Relaxed structures: CoNiGe4

One point defect at a time was put into CoNiGe4: Co vacancy; Ge-on-Co antisite. The perfect cell has 24 atoms. Its lattice was held, and the atoms relaxed.

A neutral Co vacancy in CoNiGe4 (R-3m), 24-atom cell, relaxed in PBEsol (GPAW):
{"group": "R-3m", "cell": {"a": 7.95, "c": 19.497}, "sites": [["Co", "9e", 0, 0.5, 0], ["Ge", "6c", 0, 0, 0.1184], ["Ge", "6c", 0, 0, 0.3741], ["Ge", "18h", 0.0012, 0.5006, 0.8761], ["Ge", "18h", 0.0016, 0.5008, 0.6264], ["Ni", "3b", 0, 0, 0.5], ["Ni", "9d", 0, 0.5, 0.5]]}

A neutral Ge-on-Co antisite in CoNiGe4 (R-3m), 24-atom cell, relaxed in PBEsol (GPAW):
{"group": "R-3m", "cell": {"a": 7.95, "c": 19.497}, "sites": [["Co", "9e", 0, 0.5, 0], ["Ge", "3a", 0, 0, 0], ["Ge", "6c", 0, 0, 0.132], ["Ge", "6c", 0, 0, 0.3755], ["Ge", "18h", 0.0046, 0.5023, 0.124], ["Ge", "18h", 0.0209, 0.5104, 0.3765], ["Ni", "3b", 0, 0, 0.5], ["Ni", "9d", 0, 0.5, 0.5]]}
